Relaxed structures: InAlB2N4

Biaxial strain was applied to InAlB2N4 in the (010) plane. Positive strain is tensile. Indices refer to the conventional cell of the ordered crystal (Pm). The atoms and the rest of the lattice relaxed, so that the only stress is the imposed one.

InAlB2N4 (Pm), relaxed in r2SCAN (VASP):
{"group": "Pm", "cell": {"a": 4.985, "b": 2.753, "c": 6.117, "beta": 102.24}, "sites": [["Al", "1b", 0.0152, 0.5, 0.8327], ["B", "1a", 0.4861, 0, 0.7431], ["B", "1b", 0.4482, 0.5, 0.2175], ["In", "1a", 0.9999, 0, 0.3453], ["N", "1a", 0.1767, 0, 0.7019], ["N", "1a", 0.576, 0, 0.2579], ["N", "1b", 0.1503, 0.5, 0.1389], ["N", "1b", 0.6276, 0.5, 0.7626]]}

InAlB2N4 (Pm), +1% biaxial strain in the (010) plane, relaxed in r2SCAN (VASP):
{"group": "Pm", "cell": {"a": 5.036, "b": 2.746, "c": 6.18, "beta": 102.28}, "sites": [["Al", "1b", 0.0155, 0.5, 0.8329], ["B", "1a", 0.4859, 0, 0.7436], ["B", "1b", 0.4476, 0.5, 0.2173], ["In", "1a", 0.9987, 0, 0.3446], ["N", "1a", 0.1773, 0, 0.7019], ["N", "1a", 0.576, 0, 0.2574], ["N", "1b", 0.1512, 0.5, 0.1388], ["N", "1b", 0.6278, 0.5, 0.7635]]}

InAlB2N4 (Pm), +1% biaxial strain in the (010) plane, relaxed in PBE (GPAW):
{"group": "Pm", "cell": {"a": 5.08, "b": 2.755, "c": 6.239, "beta": 102.69}, "sites": [["Al", "1b", 0.0147, 0.5, 0.8324], ["B", "1a", 0.4851, 0, 0.7438], ["B", "1b", 0.4487, 0.5, 0.2182], ["In", "1a", 0.9987, 0, 0.3437], ["N", "1a", 0.1782, 0, 0.7014], ["N", "1a", 0.5762, 0, 0.2568], ["N", "1b", 0.1527, 0.5, 0.1401], ["N", "1b", 0.6257, 0.5, 0.7635]]}

InAlB2N4 (Pm), +2% biaxial strain in the (010) plane, relaxed in r2SCAN (VASP):
{"group": "Pm", "cell": {"a": 5.085, "b": 2.74, "c": 6.241, "beta": 102.28}, "sites": [["Al", "1b", 0.0159, 0.5, 0.8331], ["B", "1a", 0.4857, 0, 0.7441], ["B", "1b", 0.4471, 0.5, 0.2171], ["In", "1a", 0.9975, 0, 0.3437], ["N", "1a", 0.1779, 0, 0.702], ["N", "1a", 0.5758, 0, 0.2568], ["N", "1b", 0.1522, 0.5, 0.1387], ["N", "1b", 0.6279, 0.5, 0.7643]]}

InAlB2N4 (Pm), +2% biaxial strain in the (010) plane, relaxed in PBE (GPAW):
{"group": "Pm", "cell": {"a": 5.131, "b": 2.749, "c": 6.301, "beta": 102.69}, "sites": [["Al", "1b", 0.0152, 0.5, 0.8326], ["B", "1a", 0.485, 0, 0.7444], ["B", "1b", 0.4481, 0.5, 0.218], ["In", "1a", 0.9974, 0, 0.3428], ["N", "1a", 0.179, 0, 0.7017], ["N", "1a", 0.5759, 0, 0.2562], ["N", "1b", 0.1537, 0.5, 0.14], ["N", "1b", 0.6258, 0.5, 0.7644]]}

InAlB2N4 (Pm), +3% biaxial strain in the (010) plane, relaxed in r2SCAN (VASP):
{"group": "Pm", "cell": {"a": 5.135, "b": 2.734, "c": 6.302, "beta": 102.28}, "sites": [["Al", "1b", 0.0164, 0.5, 0.8333], ["B", "1a", 0.4857, 0, 0.7447], ["B", "1b", 0.4465, 0.5, 0.2169], ["In", "1a", 0.9963, 0, 0.3427], ["N", "1a", 0.1787, 0, 0.7025], ["N", "1a", 0.5754, 0, 0.2561], ["N", "1b", 0.153, 0.5, 0.1387], ["N", "1b", 0.628, 0.5, 0.7651]]}

InAlB2N4 (Pm), +3% biaxial strain in the (010) plane, relaxed in PBE (GPAW):
{"group": "Pm", "cell": {"a": 5.181, "b": 2.744, "c": 6.362, "beta": 102.69}, "sites": [["Al", "1b", 0.0158, 0.5, 0.8327], ["B", "1a", 0.4851, 0, 0.745], ["B", "1b", 0.4473, 0.5, 0.2177], ["In", "1a", 0.9961, 0, 0.3418], ["N", "1a", 0.18, 0, 0.7023], ["N", "1a", 0.5753, 0, 0.2554], ["N", "1b", 0.1545, 0.5, 0.1399], ["N", "1b", 0.6259, 0.5, 0.7651]]}

InAlB2N4 (Pm), +3% biaxial strain in the (010) plane, other dimensions held, relaxed in r2SCAN (VASP):
{"group": "Pm", "cell": {"a": 5.135, "b": 2.753, "c": 6.302, "beta": 102.28}, "sites": [["Al", "1b", 0.0165, 0.5, 0.833], ["B", "1a", 0.4855, 0, 0.7449], ["B", "1b", 0.4467, 0.5, 0.217], ["In", "1a", 0.9965, 0, 0.342], ["N", "1a", 0.1785, 0, 0.7029], ["N", "1a", 0.5753, 0, 0.2559], ["N", "1b", 0.1532, 0.5, 0.1391], ["N", "1b", 0.6277, 0.5, 0.7651]]}

InAlB2N4 (Pm), +3% biaxial strain in the (010) plane, other dimensions held, relaxed in PBE (GPAW):
{"group": "Pm", "cell": {"a": 5.181, "b": 2.763, "c": 6.362, "beta": 102.69}, "sites": [["Al", "1b", 0.0159, 0.5, 0.8324], ["B", "1a", 0.485, 0, 0.7452], ["B", "1b", 0.4476, 0.5, 0.2179], ["In", "1a", 0.9963, 0, 0.3411], ["N", "1a", 0.1798, 0, 0.7027], ["N", "1a", 0.5751, 0, 0.2553], ["N", "1b", 0.1547, 0.5, 0.1403], ["N", "1b", 0.6256, 0.5, 0.7651]]}
